Relaxed structures: SeO2

Hydrostatic pressure was applied to SeO2. The atoms and the lattice relaxed at each pressure.

SeO2 (P42/mbc), relaxed in PBEsol+D3(BJ) (GPAW):
{"group": "P4_2/mbc", "cell": {"a": 8.149, "c": 5.035}, "sites": [["O", "8g", 0.132, 0.368, 0.25], ["O", "8h", 0.0673, 0.8291, 0], ["Se", "8h", 0.1327, 0.2077, 0]]}

SeO2 (P42/mbc), at 1.5 GPa, relaxed in r2SCAN+D3(BJ) (VASP):
{"group": "P4_2/mbc", "cell": {"a": 8.135, "c": 5.032}, "sites": [["O", "8g", 0.1338, 0.3662, 0.25], ["O", "8h", 0.0644, 0.8298, 0], ["Se", "8h", 0.1339, 0.2074, 0]]}

SeO2 (P42/mbc), at 1.5 GPa, relaxed in rev-vdW-DF2 (VASP):
{"group": "P4_2/mbc", "cell": {"a": 8.134, "c": 5.081}, "sites": [["O", "8g", 0.1294, 0.3706, 0.25], ["O", "8h", 0.0694, 0.8304, 0], ["Se", "8h", 0.1318, 0.2083, 0]]}

SeO2 (P42/mbc), at 3 GPa, relaxed in r2SCAN+D3(BJ) (VASP):
{"group": "P4_2/mbc", "cell": {"a": 8.019, "c": 5.002}, "sites": [["O", "8g", 0.1312, 0.3688, 0.25], ["O", "8h", 0.0679, 0.8318, 0], ["Se", "8h", 0.1333, 0.2073, 0]]}

SeO2 (P42/mbc), at 3 GPa, relaxed in rev-vdW-DF2 (VASP):
{"group": "P4_2/mbc", "cell": {"a": 8.012, "c": 5.044}, "sites": [["O", "8g", 0.1273, 0.3727, 0.25], ["O", "8h", 0.0726, 0.8327, 0], ["Se", "8h", 0.1319, 0.2076, 0]]}

SeO2 (P42/mbc), at 4.5 GPa, relaxed in r2SCAN+D3(BJ) (VASP):
{"group": "P4_2/mbc", "cell": {"a": 7.929, "c": 4.975}, "sites": [["O", "8g", 0.1294, 0.3706, 0.25], ["O", "8h", 0.0703, 0.8335, 0], ["Se", "8h", 0.1332, 0.207, 0]]}

SeO2 (P42/mbc), at 4.5 GPa, relaxed in rev-vdW-DF2 (VASP):
{"group": "P4_2/mbc", "cell": {"a": 7.916, "c": 5.012}, "sites": [["O", "8g", 0.1258, 0.3742, 0.25], ["O", "8h", 0.075, 0.8346, 0], ["Se", "8h", 0.1322, 0.2067, 0]]}

SeO2 (P42/mbc), at 4.5 GPa, relaxed in PBEsol+D3(BJ) (GPAW):
{"group": "P4_2/mbc", "cell": {"a": 7.821, "c": 4.937}, "sites": [["O", "8g", 0.126, 0.374, 0.25], ["O", "8h", 0.0757, 0.8357, 0], ["Se", "8h", 0.1332, 0.2057, 0]]}
